Relaxed structures: GeS2O8

In GeS2O8, one O atom in 24 (site 2 of 3) was replaced by N, F or P. All runs used one cell of 33 atoms, in which the atoms and the lattice relaxed.

GeS2O8 (C2/m), relaxed in HSE06+D3(BJ):
{"group": "C2/m", "cell": {"a": 9.15, "b": 6.999, "c": 4.433, "beta": 97.45}, "sites": [["Ge", "2a", 0, 0, 0], ["O", "4i", 0.151, 0.5, 0.2583], ["O", "4i", 0.1619, 0, 0.3172], ["O", "8j", 0.1118, 0.1639, 0.7826], ["S", "4i", 0.196, 0, 0.6541]]}

N substituting for O (site 2 of 3) in GeS2O8 (C2/m), 1 in 24, spin-polarized, relaxed in r2SCAN+D3(BJ):
33
Lattice="0 -6.7169 0 -4.1117 3.3584 -4.3936 9.9044 0 -4.4778" pbc="T T T"
O 4.656 -2.204 -7.902
O 4.656 2.204 -7.902
S 3.807 -3.358 -7.329
S 7.224 -3.358 -5.999
S 2.544 0 -5.954
O 8.575 0 -5.869
O 3.919 -3.358 -5.84
O -0.762 0 -5.805
N 8.713 -3.358 -5.7
O -0.766 -3.358 -5.557
O 3.903 0 -5.571
O 6.371 -4.508 -5.39
O 6.371 -2.208 -5.39
O 1.697 -1.156 -5.386
O 1.697 1.156 -5.386
Ge 5.227 -3.358 -4.44
Ge 0.554 0 -4.419
O 4.082 -4.513 -3.473
O 4.082 -2.204 -3.473
O -0.588 -1.155 -3.45
O -0.588 1.155 -3.45
O 1.877 -3.358 -3.281
O -2.795 0 -3.262
O 6.561 0 -3.319
O -2.804 -3.358 -3.008
O 6.546 -3.358 -3.05
O 1.873 0 -3.034
S 3.236 -3.358 -2.902
S -1.436 0 -2.882
S 1.987 0 -1.544
O 1.14 -5.562 -0.974
O 1.14 -1.155 -0.974
Ge -0.016 0 -0.025

N substituting for O (site 2 of 3) in GeS2O8 (C2/m), 1 in 24, spin-polarized, relaxed in rVV10:
33
Lattice="0 -6.7981 0 -4.0566 3.3991 -4.4323 9.875 0 -4.6139" pbc="T T T"
O 4.656 -2.221 -8.056
O 4.656 2.221 -8.056
S 3.78 -3.399 -7.483
S 7.279 -3.399 -6.123
O 3.865 -3.399 -5.97
S 2.626 0 -6.043
O 8.487 0 -6.032
O -0.788 0 -5.9
N 8.779 -3.399 -5.799
O -0.649 -3.399 -5.587
O 3.996 0 -5.632
O 6.395 -4.573 -5.511
O 6.395 -2.225 -5.511
O 1.75 -1.179 -5.479
O 1.75 1.179 -5.479
Ge 5.229 -3.399 -4.543
Ge 0.582 0 -4.492
O 4.059 -4.577 -3.552
O 4.059 -2.221 -3.552
O -0.586 -1.178 -3.498
O 6.466 0 -3.461
O -0.586 1.178 -3.498
O 1.814 -3.399 -3.391
O -2.833 0 -3.344
O 6.602 -3.399 -3.126
O 1.954 0 -3.08
O -2.701 -3.399 -3.02
S 3.186 -3.399 -2.986
S -1.462 0 -2.937
S 2.037 0 -1.564
O 1.161 -5.62 -0.999
O 1.161 -1.178 -0.999
Ge -0.023 0 -0.034

N substituting for O (site 2 of 3) in GeS2O8 (C2/m), 1 in 24, spin-polarized, relaxed in HSE06+D3(BJ):
33
Lattice="0 -6.8972 0 -4.0946 3.4486 -4.3849 9.8549 0 -4.461" pbc="T T T"
O 4.619 -2.303 -7.886
O 4.619 2.303 -7.886
O 7.056 -3.449 -7.453
S 3.779 -3.449 -7.311
S 7.192 -3.449 -5.978
S 2.535 0 -5.933
O 8.54 0 -5.859
O 3.906 -3.449 -5.832
O -0.753 0 -5.802
N 8.678 -3.449 -5.685
O 3.887 0 -5.555
O -0.76 -3.449 -5.547
O 6.35 -4.589 -5.368
O 6.35 -2.308 -5.368
O 1.694 -1.147 -5.365
O 1.694 1.147 -5.365
Ge 5.202 -3.449 -4.426
Ge 0.547 0 -4.408
O 4.054 -4.595 -3.469
O 4.054 -2.302 -3.469
O -0.598 -1.146 -3.45
O -0.598 1.146 -3.45
O 1.862 -3.449 -3.273
O -2.792 0 -3.252
O 6.521 0 -3.302
O 6.507 -3.449 -3.028
O 1.852 0 -3.015
S 3.215 -3.449 -2.897
S -1.438 0 -2.879
S 1.981 0 -1.536
O 1.141 -5.751 -0.964
O 1.141 -1.146 -0.964
Ge -0.015 0 -0.023

F substituting for O (site 2 of 3) in GeS2O8 (C2/m), 1 in 24, spin-polarized, relaxed in r2SCAN+D3(BJ):
33
Lattice="0 -7.0113 0 -3.9693 3.5057 -4.41 9.7917 0 -4.6883" pbc="T T T"
O 4.764 -2.353 -8.127
O 4.764 2.353 -8.127
S 3.864 -3.506 -7.599
O 2.516 0 -7.466
S 7.285 -3.506 -6.329
O 3.862 -3.506 -6.116
O 8.511 0 -6.095
S 2.567 0 -5.969
O 6.767 -4.72 -5.757
O 6.767 -2.292 -5.757
O -0.798 0 -5.816
O -0.604 -3.506 -5.636
O 3.908 0 -5.522
O 1.691 -1.155 -5.436
O 1.691 1.155 -5.436
Ge 0.543 0 -4.472
Ge 5.054 -3.506 -4.422
O 6.515 0 -3.703
O 3.833 -4.666 -3.476
O 3.833 -2.345 -3.476
O -0.577 -1.156 -3.472
O -0.577 1.156 -3.472
O -2.778 0 -3.27
O 1.645 -3.506 -3.24
O -2.517 -3.506 -3.127
O 1.878 0 -3.092
S 3.015 -3.506 -2.898
S -1.419 0 -2.892
S 2.008 0 -1.608
F -0.985 -3.506 -1.394
O 1.163 -5.855 -1.03
O 1.163 -1.156 -1.03
Ge 0.047 0 -0.033

F substituting for O (site 2 of 3) in GeS2O8 (C2/m), 1 in 24, spin-polarized, relaxed in rVV10:
33
Lattice="0 -7.266 0 -3.8616 3.633 -4.498 9.4798 0 -4.7401" pbc="T T T"
O 4.555 -2.457 -8.238
O 4.555 2.457 -8.238
O 6.619 0 -8.055
S 3.636 -3.633 -7.701
O 2.569 0 -7.605
S 7.117 -3.633 -6.438
O 3.624 -3.633 -6.197
O 8.12 0 -6.156
S 2.579 0 -6.082
O 6.573 -4.861 -5.856
O 6.573 -2.405 -5.856
O -0.911 0 -5.889
O -0.446 -3.633 -5.768
O 1.675 -1.178 -5.556
O 3.93 0 -5.603
O 1.675 1.178 -5.556
Ge 0.5 0 -4.565
Ge 4.912 -3.633 -4.487
O 6.161 0 -3.728
O 3.65 -4.82 -3.483
O 3.65 -2.446 -3.483
O -0.622 -1.179 -3.511
O -0.622 1.179 -3.511
O 1.431 -3.633 -3.275
O -2.34 -3.633 -3.2
O 1.911 0 -3.169
S 2.818 -3.633 -2.918
S -1.484 0 -2.927
S 2.041 0 -1.665
F -0.814 -3.633 -1.398
O 1.176 -6.087 -1.07
O 1.176 -1.179 -1.07
Ge 0.043 0 -0.053

F substituting for O (site 2 of 3) in GeS2O8 (C2/m), 1 in 24, spin-polarized, relaxed in HSE06+D3(BJ) (doubtful: it relaxed to a cell whose proportions differ from the given one's by over 8%):
33
Lattice="0 -7.4266 0 -3.8547 3.7133 -4.4481 9.3597 0 -4.5944" pbc="T T T"
O 4.463 -2.569 -8.064
O 4.463 2.569 -8.064
O 6.528 0 -7.814
S 3.581 -3.713 -7.518
O 2.398 0 -7.459
S 7.019 -3.713 -6.297
O 3.627 -3.713 -6.045
S 2.47 0 -5.973
O 8.061 0 -5.988
O -0.881 0 -5.806
O 6.507 -4.918 -5.714
O -0.519 -3.713 -5.725
O 6.507 -2.508 -5.714
O 3.804 0 -5.532
O 1.601 -1.147 -5.435
O 1.601 1.147 -5.435
Ge 0.461 0 -4.47
Ge 4.827 -3.713 -4.373
O 6.114 0 -3.555
O -0.647 -1.147 -3.461
O -0.647 1.147 -3.461
O 3.612 -4.866 -3.42
O 3.612 -2.56 -3.42
O -2.392 -3.713 -3.177
O 1.439 -3.713 -3.178
O 1.806 0 -3.102
S -1.473 0 -2.865
S 2.802 -3.713 -2.84
S 1.978 0 -1.633
F -0.834 -3.713 -1.476
O 1.149 -6.279 -1.039
O 1.149 -1.148 -1.039
Ge 0.044 0 -0.036

P substituting for O (site 2 of 3) in GeS2O8 (C2/m), 1 in 24, spin-polarized, relaxed in r2SCAN+D3(BJ) (doubtful):
33
Lattice="0 -7.2327 0 -4.0998 3.6163 -4.4239 9.7546 0 -4.401" pbc="T T T"
Ge 5.647 -3.616 -8.818
O 4.495 -2.462 -7.848
O 4.495 2.462 -7.848
S 3.632 -3.616 -7.291
S 7.115 -3.616 -5.954
S 2.488 0 -5.984
O 3.72 -3.616 -5.801
O -0.827 0 -5.779
O 8.427 0 -5.774
O -0.745 -3.616 -5.593
O 3.851 0 -5.619
O 6.197 -4.769 -5.369
O 6.197 -2.464 -5.369
O 1.649 -1.157 -5.391
O 1.649 1.157 -5.391
Ge 5.075 -3.616 -4.438
Ge 0.53 0 -4.417
O 3.951 -4.772 -3.433
O 3.951 -2.461 -3.433
O -0.604 -1.155 -3.438
O -0.604 1.155 -3.438
O 6.384 0 -3.283
O 1.755 -3.616 -3.192
O -2.806 0 -3.238
O -2.793 -3.616 -3.06
O 6.429 -3.616 -3.038
O 1.865 0 -3.036
S -1.446 0 -2.858
S 3.125 -3.616 -2.843
S 1.996 0 -1.548
P -0.719 -3.616 -1.153
O 1.15 -6.079 -0.972
O 1.15 -1.153 -0.972

P substituting for O (site 2 of 3) in GeS2O8 (C2/m), 1 in 24, spin-polarized, relaxed in rVV10:
33
Lattice="0 -7.2489 0 -4.0562 3.6244 -4.4834 9.6979 0 -4.5037" pbc="T T T"
Ge 5.639 -3.624 -8.976
O 4.455 -2.446 -7.985
O 4.455 2.446 -7.985
S 3.565 -3.624 -7.432
S 7.132 -3.624 -6.066
S 2.547 0 -6.092
O 3.625 -3.624 -5.915
O -0.876 0 -5.869
O 8.315 0 -5.894
O -0.629 -3.624 -5.659
O 3.923 0 -5.703
O 6.182 -4.803 -5.48
O 6.182 -2.446 -5.48
O 1.683 -1.181 -5.493
O 1.683 1.181 -5.493
Ge 5.036 -3.624 -4.537
Ge 0.549 0 -4.49
O 3.898 -4.803 -3.494
O 3.898 -2.446 -3.494
O -0.609 -1.179 -3.48
O -0.609 1.179 -3.48
O 6.261 0 -3.39
O 1.665 -3.624 -3.266
O -2.85 0 -3.3
O -2.692 -3.624 -3.101
O 6.46 -3.624 -3.11
O 1.944 0 -3.091
S 3.053 -3.624 -2.899
S -1.473 0 -2.9
S 2.054 0 -1.576
P -0.617 -3.624 -1.144
O 1.182 -6.073 -1
O 1.182 -1.176 -1

P substituting for O (site 2 of 3) in GeS2O8 (C2/m), 1 in 24, spin-polarized, relaxed in HSE06+D3(BJ):
33
Lattice="0 -7.3353 0 -4.0893 3.6676 -4.413 9.7332 0 -4.3934" pbc="T T T"
Ge 5.633 -3.668 -8.798
O 4.478 -2.521 -7.841
O 4.478 2.521 -7.841
S 3.625 -3.668 -7.28
S 2.484 0 -5.964
S 7.102 -3.668 -5.939
O 3.731 -3.668 -5.799
O -0.809 0 -5.78
O 8.42 0 -5.776
O -0.749 -3.668 -5.579
O 3.842 0 -5.607
O 6.199 -4.811 -5.352
O 6.199 -2.525 -5.352
O 1.653 -1.149 -5.369
O 1.653 1.149 -5.369
Ge 5.069 -3.668 -4.429
Ge 0.527 0 -4.406
O 3.94 -4.815 -3.435
O 3.94 -2.52 -3.435
O -0.612 -1.147 -3.439
O -0.612 1.147 -3.439
O 6.37 0 -3.271
O 1.757 -3.668 -3.187
O -2.801 0 -3.229
O -2.799 -3.668 -3.041
O 6.403 -3.668 -3.02
O 1.844 0 -3.016
S -1.446 0 -2.857
S 3.121 -3.668 -2.844
S 1.986 0 -1.538
P -0.705 -3.668 -1.163
O 1.148 -6.19 -0.961
O 1.148 -1.145 -0.961
